Relaxed structures: CsNaAu2

Films of CsNaAu2 with (110) faces were cut to different thicknesses. Each has the bulk's composition, and bare surfaces. Indices refer to the conventional cell of the ordered crystal (P4/mmm). The in-plane lattice was held at the bulk's, and all atoms relaxed.

The (110) surface of CsNaAu2 (P4/mmm), 5.6 Å film, relaxed in PBE (VASP):
8
Lattice="8.0193 0 0 0 5.5477 0 0 0 15.7759" pbc="T T F"
Cs 4.01 2.774 6.234
Au 1.528 0 6.569
Au 6.492 0 6.569
Na 0 2.774 6.686
Na 0 0 9.09
Au 1.528 2.774 9.207
Au 6.492 2.774 9.207
Cs 4.01 0 9.542

The (110) surface of CsNaAu2 (P4/mmm), 8.3 Å film, relaxed in PBE (VASP):
12
Lattice="8.0193 0 0 0 5.5477 0 0 0 18.5518" pbc="T T F"
Cs 4.01 2.774 6.096
Au 1.472 0 6.568
Au 6.547 0 6.568
Na 0 2.774 6.778
Na 0 0 9.276
Cs 4.01 0 9.276
Au 1.605 2.774 9.276
Au 6.414 2.774 9.276
Na 0 2.774 11.773
Au 1.472 0 11.984
Au 6.547 0 11.984
Cs 4.01 2.774 12.455

The (110) surface of CsNaAu2 (P4/mmm), 11.1 Å film, relaxed in PBE (VASP):
16
Lattice="8.0193 0 0 0 5.5477 0 0 0 21.3277" pbc="T T F"
Cs 4.01 2.774 6.058
Au 1.47 0 6.525
Au 6.549 0 6.525
Na 0 2.774 6.804
Cs 4.01 0 9.187
Na 0 0 9.275
Au 1.529 2.774 9.35
Au 6.49 2.774 9.35
Au 1.529 0 11.977
Au 6.49 0 11.977
Na 0 2.774 12.053
Cs 4.01 2.774 12.14
Na 0 0 14.523
Au 1.47 2.774 14.803
Au 6.549 2.774 14.803
Cs 4.01 0 15.269
